Relaxed structures: LiLuS2

In LiLuS2, a fraction x of the Li atoms was replaced by Na. Every composition used one cell of 12 atoms with 3 of these sites, and the atoms and the lattice relaxed.

LiLuS2 (R-3m), relaxed in vdW-DF-C09 (SIESTA):
{"group": "R-3m", "cell": {"a": 3.786, "c": 18.218}, "sites": [["Li", "3a", 0, 0, 0], ["Lu", "3b", 0, 0, 0.5], ["S", "6c", 0, 0, 0.2501]]}

NaLi2Lu3S6 (C2/m), relaxed in PBEsol (our DFT code):
{"group": "C2/m", "cell": {"a": 6.594, "b": 11.421, "c": 6.618, "beta": 109.4}, "sites": [["Li", "4g", 0, 0.3322, 0], ["Lu", "2d", 0, 0.5, 0.5], ["Lu", "4h", 0, 0.1659, 0.5], ["Na", "2a", 0, 0, 0], ["S", "4i", 0.248, 0.5, 0.2605], ["S", "8j", 0.2437, 0.3305, 0.7395]]}

NaLi2Lu3S6 (C2/m), relaxed in r2SCAN+D4 (our DFT code):
{"group": "C2/m", "cell": {"a": 6.642, "b": 11.504, "c": 6.651, "beta": 109.44}, "sites": [["Li", "4g", 0, 0.3322, 0], ["Lu", "2d", 0, 0.5, 0.5], ["Lu", "4h", 0, 0.1661, 0.5], ["Na", "2a", 0, 0, 0], ["S", "4i", 0.2488, 0.5, 0.2611], ["S", "8j", 0.2439, 0.3309, 0.7393]]}

NaLi2Lu3S6 (C2/m), relaxed in vdW-DF-C09 (SIESTA):
{"group": "C2/m", "cell": {"a": 6.607, "b": 11.443, "c": 6.63, "beta": 109.4}, "sites": [["Li", "4g", 0, 0.3325, 0], ["Lu", "2d", 0, 0.5, 0.5], ["Lu", "4h", 0, 0.1659, 0.5], ["Na", "2a", 0, 0, 0], ["S", "4i", 0.2476, 0.5, 0.259], ["S", "8j", 0.2442, 0.3306, 0.741]]}

Na2LiLu3S6 (C2/m), relaxed in PBEsol (our DFT code):
{"group": "C2/m", "cell": {"a": 6.635, "b": 11.492, "c": 6.791, "beta": 109.0}, "sites": [["Li", "2a", 0, 0, 0], ["Lu", "2d", 0, 0.5, 0.5], ["Lu", "4h", 0, 0.1672, 0.5], ["Na", "4g", 0, 0.3336, 0], ["S", "4i", 0.2387, 0, 0.7313], ["S", "8j", 0.2461, 0.3357, 0.731]]}

Na2LiLu3S6 (C2/m), relaxed in vdW-DF-C09 (SIESTA):
{"group": "C2/m", "cell": {"a": 6.647, "b": 11.512, "c": 6.801, "beta": 109.01}, "sites": [["Li", "2a", 0, 0, 0], ["Lu", "2d", 0, 0.5, 0.5], ["Lu", "4h", 0, 0.1673, 0.5], ["Na", "4g", 0, 0.3339, 0], ["S", "4i", 0.2393, 0, 0.7329], ["S", "8j", 0.2467, 0.3357, 0.7327]]}

NaLuS2 (R-3m), relaxed in vdW-DF-C09 (SIESTA):
{"group": "R-3m", "cell": {"a": 3.855, "c": 19.765}, "sites": [["Lu", "3b", 0, 0, 0.5], ["Na", "3a", 0, 0, 0], ["S", "6c", 0, 0, 0.242]]}
